Relaxed structures: SnPt2S2Se4

One point defect at a time was put into SnPt2S2Se4: Se vacancy (site 2 of 4); S-on-Pt antisite (next to 6 Se). The perfect cell has 36 atoms. Its lattice was held, and the atoms relaxed.

A neutral Se vacancy (site 2 of 4) in SnPt2S2Se4 (P3m1), 36-atom cell, relaxed in r2SCAN+D3(BJ):
{"group": "P3m1", "cell": {"a": 7.397, "c": 16.601}, "sites": [["Pt", "1a", 0, 0, 0.3496], ["Pt", "1a", 0, 0, 0.6495], ["Pt", "3d", 0.5, 0.0001, 0.6505], ["Pt", "3d", 0.501, 0.0021, 0.3475], ["S", "1c", "2/3", "1/3", 0.5804], ["S", "1c", "2/3", "1/3", 0.9064], ["S", "3d", 0.1664, 0.3327, 0.9067], ["S", "3d", 0.1677, 0.3354, 0.5793], ["Se", "1b", "1/3", "2/3", 0.0914], ["Se", "1b", "1/3", "2/3", 0.7285], ["Se", "1c", "2/3", "1/3", 0.2711], ["Se", "3d", 0.1685, 0.3371, 0.2719], ["Se", "3d", 0.3318, 0.1659, 0.7281], ["Se", "3d", 0.3339, 0.1669, 0.4282], ["Se", "3d", 0.3344, 0.1672, 0.0921], ["Sn", "1a", 0, 0, 0.9951], ["Sn", "3d", 0, 0.5, 0.9946]]}

A neutral Se vacancy (site 2 of 4) in SnPt2S2Se4 (P3m1), 36-atom cell, relaxed in rVV10:
{"group": "P3m1", "cell": {"a": 7.591, "c": 16.185}, "sites": [["Pt", "1c", "2/3", "1/3", 0.3482], ["Pt", "1c", "2/3", "1/3", 0.653], ["Pt", "3d", 0.1667, 0.3334, 0.6533], ["Pt", "3d", 0.1687, 0.3374, 0.3446], ["S", "1b", "1/3", "2/3", 0.5805], ["S", "1b", "1/3", "2/3", 0.9014], ["S", "3d", 0.3322, 0.1661, 0.9013], ["S", "3d", 0.3323, 0.1662, 0.5796], ["Se", "1a", 0, 0, 0.0958], ["Se", "1a", 0, 0, 0.7341], ["Se", "1b", "1/3", "2/3", 0.2622], ["Se", "3d", 0.0022, 0.5011, 0.4289], ["Se", "3d", 0.0023, 0.5012, 0.0967], ["Se", "3d", 0.3296, 0.1648, 0.2676], ["Se", "3d", 0.5004, 0.0008, 0.734], ["Sn", "1c", "2/3", "1/3", 0.9936], ["Sn", "3d", 0.1667, 0.3333, 0.994]]}

A neutral S-on-Pt antisite (next to 6 Se) in SnPt2S2Se4 (P3m1), 36-atom cell, relaxed in r2SCAN+D3(BJ):
{"group": "P3m1", "cell": {"a": 7.397, "c": 16.601}, "sites": [["Pt", "1a", 0, 0, 0.6524], ["Pt", "3d", 0.0001, 0.5, 0.3513], ["Pt", "3d", 0.0009, 0.5004, 0.6527], ["S", "1a", 0, 0, 0.3501], ["S", "1c", "2/3", "1/3", 0.5813], ["S", "1c", "2/3", "1/3", 0.9035], ["S", "3d", 0.1666, 0.3331, 0.9031], ["S", "3d", 0.1671, 0.3341, 0.5824], ["Se", "1b", "1/3", "2/3", 0.0884], ["Se", "1b", "1/3", "2/3", 0.43], ["Se", "1b", "1/3", "2/3", 0.7312], ["Se", "1c", "2/3", "1/3", 0.2716], ["Se", "3d", 0.1722, 0.3443, 0.2678], ["Se", "3d", 0.3335, 0.1668, 0.7303], ["Se", "3d", 0.3336, 0.1668, 0.0883], ["Se", "3d", 0.3391, 0.1696, 0.4327], ["Sn", "1a", 0, 0, 0.9915], ["Sn", "3d", 0.0003, 0.5002, 0.9914]]}

A neutral S-on-Pt antisite (next to 6 Se) in SnPt2S2Se4 (P3m1), 36-atom cell, relaxed in rVV10:
{"group": "P3m1", "cell": {"a": 7.591, "c": 16.185}, "sites": [["Pt", "1a", 0, 0, 0.6546], ["Pt", "3d", 0.0014, 0.5007, 0.6551], ["Pt", "3d", 0.5, 0, 0.3489], ["S", "1a", 0, 0, 0.3486], ["S", "1c", "2/3", "1/3", 0.5804], ["S", "1c", "2/3", "1/3", 0.8988], ["S", "3d", 0.1666, 0.3333, 0.8982], ["S", "3d", 0.1672, 0.3344, 0.5821], ["Se", "1b", "1/3", "2/3", 0.0939], ["Se", "1b", "1/3", "2/3", 0.4309], ["Se", "1b", "1/3", "2/3", 0.7368], ["Se", "1c", "2/3", "1/3", 0.2659], ["Se", "3d", 0.172, 0.3439, 0.2624], ["Se", "3d", 0.3333, 0.1667, 0.0927], ["Se", "3d", 0.3337, 0.1668, 0.7355], ["Se", "3d", 0.342, 0.171, 0.434], ["Sn", "1a", 0, 0, 0.9907], ["Sn", "3d", 0.0004, 0.5002, 0.9911]]}
